Relaxed structures: TiHf2O6

The amount of Ag in TiHf2O6 was varied, by putting it in place of one Hf atom in cells of 36 and 18 atoms. In each cell the atoms and the lattice relaxed.

Ag substituting for Hf in TiHf2O6 (C222), 12.5% Ag, spin-polarized, relaxed in PBEsol:
36
Lattice="-5.9399 -0.0749 -6.5881 5.9399 0.0749 -6.5881 -6.0648 -9.7854 0" pbc="T T T"
O -1.549 -1.092 -11.756
Hf -4.335 -6.972 -11.163
Hf -1.428 -2.825 -10.872
O -5.95 -7.665 -10.37
O 0.256 -3.024 -9.955
O -3.025 -6.786 -9.735
O -2.968 -2.989 -9.703
Hf -7.519 -7.376 -9.271
Hf -1.579 -7.302 -8.556
Hf -4.486 -2.484 -8.604
Ag 1.454 -2.409 -8.585
O -7.829 -8.927 -8.15
O -7.208 -5.826 -8.15
O -5.05 -3.956 -7.471
O -3.922 -1.012 -7.471
O -2.127 -8.806 -7.438
O -1.031 -5.797 -7.438
O 0.211 -3.074 -7.275
O 2.697 -1.743 -7.275
Ti -8.798 -9.62 -6.791
Ti -6.239 -5.133 -6.791
Ti -0.313 -4.519 -6.36
Ti 3.221 -0.299 -6.36
O -9.649 -8.272 -5.941
O -5.388 -6.481 -5.941
O -7.334 -4.317 -5.615
O -1.638 -0.651 -5.615
O -4.217 -9.371 -5.425
O 1.059 -5.232 -5.425
O -1.484 -3.8 -5.168
Hf -4.762 -7.706 -4.575
Hf -1.604 -2.068 -4.284
O -3.147 -7.013 -3.782
O -3.288 -1.869 -3.367
O -6.073 -7.892 -3.147
O -0.064 -1.904 -3.115

Ag substituting for Hf in TiHf2O6 (C222), 25% Ag, spin-polarized, relaxed in PBEsol:
18
Lattice="-5.8798 -0.2313 0 2.746 -4.5224 6.7319 3.1338 4.7537 6.7319" pbc="T T T"
O -3.672 0.733 1.45
O -3.113 -2.091 2.94
O 0.106 1.729 3.688
Ag 1.373 -2.261 4.232
Hf -1.373 2.261 4.811
O 0.233 -2.88 5.666
O -3.366 -1.874 5.666
O -1.978 0.747 5.858
O -0.768 3.776 5.858
Ti -0.069 -4.342 6.708
Ti 2.815 -0.18 6.708
O 1.445 0.826 7.354
O 1.688 3.927 7.354
O -2.208 -0.964 8.182
Hf 1.567 2.377 8.556
Hf -1.567 -2.377 9.32
O 3.113 2.091 9.672
O -0.106 -1.729 10.42
